Relaxed structures: LiIn2Se3I

In LiIn2Se3I, every Se atom was replaced by S or Te. Each began in the structure of LiIn2Se3I, and the atoms and the lattice relaxed within its symmetry.

LiIn2Se3I (Cm), relaxed in PBEsol (GPAW):
{"group": "Cm", "cell": {"a": 13.776, "b": 4.113, "c": 7.362, "beta": 99.42}, "sites": [["I", "2a", 0.2012, 0, 0.0489], ["In", "2a", 0.0039, 0.5, 0.4794], ["In", "2a", 0.2606, 0, 0.7116], ["Li", "2a", 0.5, 0.5, 0.9921], ["Se", "2a", 0.1982, 0.5, 0.5033], ["Se", "2a", 0.4329, 0.5, 0.2945], ["Se", "2a", 0.4486, 0, 0.8002]]}

LiIn2Se3I (Cm), relaxed in r2SCAN (VASP):
{"group": "Cm", "cell": {"a": 13.98, "b": 4.15, "c": 7.461, "beta": 99.15}, "sites": [["I", "2a", 0.1989, 0, 0.0466], ["In", "2a", 0.0036, 0.5, 0.4796], ["In", "2a", 0.26, 0, 0.715], ["Li", "2a", 0.4999, 0.5, 0.9855], ["Se", "2a", 0.1968, 0.5, 0.5137], ["Se", "2a", 0.4399, 0.5, 0.2936], ["Se", "2a", 0.4462, 0, 0.7962]]}

LiIn2S3I (Cm), relaxed in PBEsol (GPAW):
{"group": "Cm", "cell": {"a": 13.358, "b": 3.962, "c": 7.131, "beta": 99.34}, "sites": [["I", "2a", 0.2015, 0, 0.0588], ["In", "2a", 0.0047, 0.5, 0.4769], ["In", "2a", 0.2607, 0, 0.7119], ["Li", "2a", 0.4935, 0.5, 0.9829], ["S", "2a", 0.1967, 0.5, 0.5148], ["S", "2a", 0.4419, 0.5, 0.2952], ["S", "2a", 0.4461, 0, 0.7896]]}

LiIn2S3I (Cm), relaxed in r2SCAN (VASP):
{"group": "Cm", "cell": {"a": 13.539, "b": 3.999, "c": 7.195, "beta": 99.4}, "sites": [["I", "2a", 0.1997, 0, 0.0544], ["In", "2a", 0.0047, 0.5, 0.4776], ["In", "2a", 0.2609, 0, 0.7122], ["Li", "2a", 0.493, 0.5, 0.9812], ["S", "2a", 0.1955, 0.5, 0.5214], ["S", "2a", 0.4445, 0, 0.7874], ["S", "2a", 0.447, 0.5, 0.2959]]}

LiIn2Te3I (Cm), relaxed in PBEsol (GPAW):
{"group": "Cm", "cell": {"a": 14.606, "b": 4.395, "c": 7.744, "beta": 100.01}, "sites": [["I", "2a", 0.2014, 0, 0.036], ["In", "2a", 0.0003, 0.5, 0.4821], ["In", "2a", 0.259, 0, 0.7133], ["Li", "2a", 0.0128, 0, 0.0016], ["Te", "2a", 0.196, 0.5, 0.4965], ["Te", "2a", 0.4261, 0.5, 0.2886], ["Te", "2a", 0.4497, 0, 0.8121]]}

LiIn2Te3I (Cm), relaxed in r2SCAN (VASP):
{"group": "Cm", "cell": {"a": 14.839, "b": 4.442, "c": 7.928, "beta": 99.14}, "sites": [["I", "2a", 0.1976, 0, 0.0312], ["In", "2a", 0.0013, 0.5, 0.483], ["In", "2a", 0.2582, 0, 0.7173], ["Li", "2a", 0.0106, 0, 0.9932], ["Te", "2a", 0.1963, 0.5, 0.5083], ["Te", "2a", 0.4342, 0.5, 0.2908], ["Te", "2a", 0.447, 0, 0.8063]]}

LiIn2S3I (Cm), held on the lattice of LiIn2Se3I, relaxed in HSE06 (VASP):
{"group": "Cm", "cell": {"a": 14.008, "b": 4.149, "c": 7.513, "beta": 98.87}, "sites": [["I", "2a", 0.1943, 0, 0.0338], ["In", "2a", 0.0072, 0.5, 0.4863], ["In", "2a", 0.2589, 0, 0.7084], ["Li", "2a", 0.4886, 0.5, 0.9729], ["S", "2a", 0.1935, 0.5, 0.5402], ["S", "2a", 0.4376, 0, 0.7766], ["S", "2a", 0.4653, 0.5, 0.3119]]}

LiIn2S3I (Cm), held on the lattice of LiIn2Se3I, relaxed in PBEsol (GPAW):
{"group": "Cm", "cell": {"a": 13.775, "b": 4.113, "c": 7.363, "beta": 99.42}, "sites": [["I", "2a", 0.1972, 0, 0.042], ["In", "2a", 0.0065, 0.5, 0.4846], ["In", "2a", 0.2593, 0, 0.7078], ["Li", "2a", 0.4896, 0.5, 0.9775], ["S", "2a", 0.1948, 0.5, 0.5285], ["S", "2a", 0.4407, 0, 0.7825], ["S", "2a", 0.4571, 0.5, 0.3072]]}

LiIn2S3I (Cm), held on the lattice of LiIn2Se3I, relaxed in r2SCAN (VASP):
{"group": "Cm", "cell": {"a": 13.982, "b": 4.15, "c": 7.457, "beta": 99.19}, "sites": [["I", "2a", 0.1957, 0, 0.0371], ["In", "2a", 0.007, 0.5, 0.4852], ["In", "2a", 0.2595, 0, 0.7074], ["Li", "2a", 0.4887, 0.5, 0.9769], ["S", "2a", 0.194, 0.5, 0.5345], ["S", "2a", 0.4389, 0, 0.7794], ["S", "2a", 0.4616, 0.5, 0.3095]]}
